Computed properties of NaLi2Se8S (Imm2)

This crystal was built from LiO3 (Imm2) by replacing 33.3% of the Li by Na in an ordered pattern, then replacing O by Se, then replacing 11.1% of the Se by S in an ordered pattern.

How was it computed?
We optimised the atoms and lattice with plane-wave r2SCAN in our DFT code, keeping the symmetry. For comparison we relaxed it with the hybrid HSE06 (our DFT code), PBEsol (our DFT code) and the machine-learned potential MACE-MPA-0.

Computing times, on virtual CPUs of a shared AMD EPYC server
Method | k-points | One run
r2SCAN (our DFT code) | 6×6×6 | 3.2 min on 1 CPU
PBEsol (our DFT code) | 6×6×6 | 2.2 min on 1 CPU
MS1 (VASP) | 6×6×6 | not given
r2SCAN+D3(BJ)-ATM (our DFT code) | 6×6×6 | 85 s on 1 CPU
HSE06 (our DFT code) | 6×6×6 | 96 s on 12 CPUs
MACE-MPA-0 | n/a | under 1 s on 1 CPU
One run is the wall time to compute the 12-atom cell from scratch, at fixed geometry with those k-points, plus any analysis of its bands, orbitals and charges, which differs between methods.

A machine-learned potential finds that this structure, once disturbed, distorts and gains at least 6 meV per atom. The formation energy's elemental references include the S8 molecule. HSE06 tends to make a metal's bands too wide and its moments too large, so a GGA is often nearer to measurement. The density of states is a broadened average over interpolated bands, and can be 20% or more from the value at the Fermi level itself.

Where are the atoms?
data_NaLi2Se8S
_symmetry_space_group_name_H-M 'Imm2'
_symmetry_Int_Tables_number 44
_cell_length_a 7.193
_cell_length_b 10.732
_cell_length_c 7.543
_cell_angle_alpha 90
_cell_angle_beta 90
_cell_angle_gamma 90
loop_
_atom_site_label
_atom_site_fract_x
_atom_site_fract_y
_atom_site_fract_z
Na1 0 0 0.9741
Li1 0 0.3322 0.9711
S1 0 0 0.484
Se1 0 0.3315 0.4845
Se2 0.2469 0 0.6498
Se3 0.2495 0.1757 0.1724

What does the calculation predict?
Method | Formation energy (eV/atom) | Volume per atom (Å³) | Density of states within 0.4 eV of E_F (states/eV per atom)
r2SCAN | −0.442 | 24.26 | 0.28
HSE06 | −0.372 | 24.13 | 0.24
PBEsol | −0.376 | 22.13 | 0.26
MACE-MPA-0 | −0.364 | 25.39 | n/a

It has no band gap in r2SCAN, and the states at the Fermi level are mainly Se p. It has none in HSE06 either.

What is known of its stability?
At 0 K, r2SCAN finds a vibration that is very soft or unstable, though PBEsol finds no imaginary vibration at the zone centre.